Relaxed structures: ZrMo3N4

Shear strain was applied to ZrMo3N4 between [1-100] and [0001]. The strain is the decrease of the right angle between them, in hundredths of a radian. Only the atoms relaxed in the strained cells.

ZrMo3N4 (P-3m1), unstable to distortion according to a learned potential, relaxed in r2SCAN:
{"group": "P-3m1", "cell": {"a": 2.901, "c": 11.51}, "sites": [["Mo", "1b", 0, 0, 0.5], ["Mo", "2c", 0, 0, 0.2556], ["N", "2d", "1/3", "2/3", 0.3793], ["N", "2d", "1/3", "2/3", 0.8631], ["Zr", "1a", 0, 0, 0]]}

ZrMo3N4 (P-3m1), +1.12% shear strain between [1-100] and [0001], relaxed in r2SCAN:
{"group": "C2/m", "cell": {"a": 5.025, "b": 2.901, "c": 11.509, "beta": 90.64}, "sites": [["Mo", "2c", 0, 0, 0.5], ["Mo", "4i", 0.0002, 0, 0.7444], ["N", "4i", 0.1664, 0.5, 0.3793], ["N", "4i", 0.1674, 0.5, 0.8631], ["Zr", "2a", 0, 0, 0]]}

ZrMo3N4 (P-3m1), +1.12% shear strain between [1-100] and [0001], relaxed in PBEsol:
{"group": "C2/m", "cell": {"a": 4.985, "b": 2.878, "c": 11.463, "beta": 90.64}, "sites": [["Mo", "2c", 0, 0, 0.5], ["Mo", "4i", 0.0001, 0, 0.7445], ["N", "4i", 0.1665, 0.5, 0.3792], ["N", "4i", 0.1674, 0.5, 0.8629], ["Zr", "2a", 0, 0, 0]]}

ZrMo3N4 (P-3m1), +2.25% shear strain between [1-100] and [0001], relaxed in r2SCAN:
{"group": "C2/m", "cell": {"a": 5.025, "b": 2.901, "c": 11.51, "beta": 91.29}, "sites": [["Mo", "2c", 0, 0, 0.5], ["Mo", "4i", 0.0003, 0, 0.7444], ["N", "4i", 0.1662, 0.5, 0.3793], ["N", "4i", 0.168, 0.5, 0.8631], ["Zr", "2a", 0, 0, 0]]}

ZrMo3N4 (P-3m1), +2.25% shear strain between [1-100] and [0001], relaxed in PBEsol:
{"group": "C2/m", "cell": {"a": 4.985, "b": 2.878, "c": 11.463, "beta": 91.29}, "sites": [["Mo", "2c", 0, 0, 0.5], ["Mo", "4i", 0.0002, 0, 0.7445], ["N", "4i", 0.1662, 0.5, 0.3792], ["N", "4i", 0.168, 0.5, 0.8629], ["Zr", "2a", 0, 0, 0]]}

ZrMo3N4 (P-3m1), +3.38% shear strain between [1-100] and [0001], relaxed in r2SCAN:
{"group": "C2/m", "cell": {"a": 5.026, "b": 2.901, "c": 11.511, "beta": 91.94}, "sites": [["Mo", "2c", 0, 0, 0.5], ["Mo", "4i", 0.0003, 0, 0.7444], ["N", "4i", 0.1659, 0.5, 0.3793], ["N", "4i", 0.1684, 0.5, 0.8631], ["Zr", "2a", 0, 0, 0]]}

ZrMo3N4 (P-3m1), +3.38% shear strain between [1-100] and [0001], relaxed in PBEsol:
{"group": "C2/m", "cell": {"a": 4.985, "b": 2.878, "c": 11.464, "beta": 91.94}, "sites": [["Mo", "2c", 0, 0, 0.5], ["Mo", "4i", 0.0003, 0, 0.7445], ["N", "4i", 0.1659, 0.5, 0.3792], ["N", "4i", 0.1685, 0.5, 0.8628], ["Zr", "2a", 0, 0, 0]]}
